Crystal record: Be3Zn2S3Se2 (R3m)

Be3Zn2S3Se2 was modelled from Cd3Zn2S3Se2 (R3m; itself made from CdS by substitution) by replacing Cd by Be.

We optimised the atoms and lattice with plane-wave r2SCAN in our DFT code, keeping the symmetry. We then ran the hybrid HSE06 (our DFT code) on the result. For comparison we relaxed it with PBEsol (our DFT code).

Computing times, on virtual CPUs of a shared AMD EPYC server
Method | k-points | One run
r2SCAN (our DFT code) | 8×8×8 | 1.8 min on 1 CPU
PBEsol (our DFT code) | 8×8×8 | 80 s on 1 CPU
mBEEF (VASP) | 8×8×8 | not given
DD-r2SCANH (our DFT code) | 5×5×5 | 2.3 min on 4 CPUs
HSE06 (our DFT code) | 4×4×4 | 62 s on 2 CPUs
One run is the wall time to compute the 10-atom cell from scratch, at fixed geometry with those k-points, plus any analysis of its bands, orbitals and charges, which differs between methods. One run of DD-r2SCANH (our DFT code) leaves out the run for its permittivity. Semilocal runs correct the energies, forces and stresses of HSE06 (our DFT code) for a coarse k-mesh, and a single run's time leaves them out.

The formation energy's elemental references include the S8 molecule. The HSE06 k-mesh is coarse, which can put its gap about 0.05 eV off.

The crystal is trigonal (R3m). Its primitive cell in POSCAR format:
Be3Zn2S3Se2
1.0
-1.8339 3.1764 0
1.8339 3.1764 0
1.8339 -1.0588 -15.1558
S Zn Se Be
3 2 2 3
Direct
0.0971 0.9514 0.1457
0.7036 0.1482 0.5554
0.3097 0.3451 0.9646
0.6021 0.1989 0.4032
0.2083 0.3959 0.8124
0.8893 0.5554 0.3339
0.4955 0.7523 0.7432
0.0047 0.9976 0.0071
0.7918 0.6041 0.1877
0.3979 0.8011 0.5968

Zn has 1 S at 2.31 and 3 Se at 2.36 Å.

At 0 K, r2SCAN finds no imaginary vibration at the zone centre.

Property | Method and value
Band gap (eV) | r2SCAN gives 2.40, HSE06 gives 2.88, PBEsol gives 1.76
Formation energy (eV/atom) | r2SCAN gives −0.959, PBEsol gives −0.815
Volume per atom (Å³) | r2SCAN gives 17.66, PBEsol gives 17.32
Mean static permittivity | r2SCAN gives 8.4, PBEsol gives 8.7
Harmonic-mean electron mass (m_e) | r2SCAN gives 0.395, HSE06 gives 0.382, PBEsol gives 0.392

In r2SCAN the gap is indirect; the valence edge is mainly Se p.